Relaxed structures: SiO2

Films of SiO2 with (100) faces were cut to different thicknesses. Each has the bulk's composition, and bare surfaces. The in-plane lattice was held at the bulk's, and all atoms relaxed.

The (100) surface of SiO2 (P42/mnm), 14.7 Å film, relaxed in PBEsol (Quantum ESPRESSO):
21
Lattice="4.1965 0 0 0 2.6794 0 0 0 27.2104" pbc="T T F"
O 3.62 1.34 6.408
Si 4.103 0 7.322
O 0.936 1.34 8.063
O 2.96 0 8.62
Si 2.094 1.34 9.401
O 1.279 0 10.209
O 3.376 1.34 10.698
Si 4.196 0 11.505
O 0.819 1.34 12.313
O 2.917 0 12.796
Si 2.098 1.34 13.605
O 1.28 0 14.414
O 3.377 1.34 14.897
Si 0.001 0 15.706
O 0.82 1.34 16.513
O 2.917 0 17.002
Si 2.103 1.34 17.81
O 1.236 0 18.591
O 3.26 1.34 19.148
Si 0.093 0 19.889
O 0.576 1.34 20.802

The (100) surface of SiO2 (P42/mnm), 18.9 Å film, relaxed in PBEsol (Quantum ESPRESSO):
27
Lattice="4.1965 0 0 0 2.6794 0 0 0 31.4044" pbc="T T F"
O 3.621 1.34 6.407
Si 4.104 0 7.32
O 0.937 1.34 8.061
O 2.961 0 8.618
Si 2.094 1.34 9.399
O 1.28 0 10.207
O 3.377 1.34 10.695
Si 4.196 0 11.503
O 0.819 1.34 12.312
O 2.916 0 12.793
Si 2.099 1.34 13.603
O 1.281 0 14.413
O 3.379 1.34 14.892
Si 0 0 15.702
O 0.817 1.34 16.513
O 2.916 0 16.991
Si 2.098 1.34 17.802
O 1.28 0 18.612
O 3.377 1.34 19.093
Si 0.001 0 19.902
O 0.82 1.34 20.709
O 2.917 0 21.197
Si 2.102 1.34 22.006
O 1.236 0 22.787
O 3.26 1.34 23.343
Si 0.093 0 24.084
O 0.575 1.34 24.998
